Relaxed structures: CaPbSe2

In CaPbSe2, every Ca atom was replaced by Sr or Ba. Each began in the structure of CaPbSe2, and the atoms and the lattice relaxed within its symmetry.

CaPbSe2 (R-3m), relaxed in r2SCAN (VASP):
{"group": "R-3m", "cell": {"a": 4.282, "c": 21.213}, "sites": [["Ca", "3a", 0, 0, 0], ["Pb", "3b", 0, 0, 0.5], ["Se", "6c", 0, 0, 0.2544]]}

CaPbSe2 (R-3m), relaxed in optB88-vdW (SIESTA):
{"group": "R-3m", "cell": {"a": 4.302, "c": 21.321}, "sites": [["Ca", "3a", 0, 0, 0], ["Pb", "3b", 0, 0, 0.5], ["Se", "6c", 0, 0, 0.2558]]}

SrPbSe2 (R-3m), relaxed in r2SCAN (VASP):
{"group": "R-3m", "cell": {"a": 4.41, "c": 21.658}, "sites": [["Pb", "3b", 0, 0, 0.5], ["Se", "6c", 0, 0, 0.25], ["Sr", "3a", 0, 0, 0]]}

SrPbSe2 (R-3m), relaxed in optB88-vdW (SIESTA):
{"group": "R-3m", "cell": {"a": 4.436, "c": 21.726}, "sites": [["Pb", "3b", 0, 0, 0.5], ["Se", "6c", 0, 0, 0.2512], ["Sr", "3a", 0, 0, 0]]}

BaPbSe2 (R-3m), relaxed in PBEsol (Quantum ESPRESSO):
{"group": "R-3m", "cell": {"a": 4.483, "c": 21.901}, "sites": [["Ba", "3a", 0, 0, 0], ["Pb", "3b", 0, 0, 0.5], ["Se", "6c", 0, 0, 0.2454]]}

BaPbSe2 (R-3m), relaxed in optB88-vdW (SIESTA):
{"group": "R-3m", "cell": {"a": 4.577, "c": 22.16}, "sites": [["Ba", "3a", 0, 0, 0], ["Pb", "3b", 0, 0, 0.5], ["Se", "6c", 0, 0, 0.2464]]}

SrPbSe2 (R-3m), held on the lattice of CaPbSe2, relaxed in r2SCAN (VASP):
{"group": "R-3m", "cell": {"a": 4.282, "c": 21.213}, "sites": [["Pb", "3b", 0, 0, 0.5], ["Se", "6c", 0, 0, 0.2502], ["Sr", "3a", 0, 0, 0]]}

SrPbSe2 (R-3m), held on the lattice of CaPbSe2, relaxed in optB88-vdW (SIESTA):
{"group": "R-3m", "cell": {"a": 4.302, "c": 21.321}, "sites": [["Pb", "3b", 0, 0, 0.5], ["Se", "6c", 0, 0, 0.2513], ["Sr", "3a", 0, 0, 0]]}
